Relaxed structures: WMoSe3S

In WMoSe3S, every W atom was replaced by V, Nb or Ta. Each began in the structure of WMoSe3S, and the atoms and the lattice relaxed within its symmetry.

VMoSe3S (P3m1), held on the lattice of WMoSe3S, spin-polarized, relaxed in PBE+D3(BJ):
{"group": "P3m1", "cell": {"a": 3.246, "c": 12.585}, "sites": [["Mo", "1a", 0, 0, 0.7579], ["S", "1c", "2/3", "1/3", 0.8785], ["Se", "1a", 0, 0, 0.1191], ["Se", "1a", 0, 0, 0.375], ["Se", "1c", "2/3", "1/3", 0.6226], ["V", "1c", "2/3", "1/3", 0.2468]]}
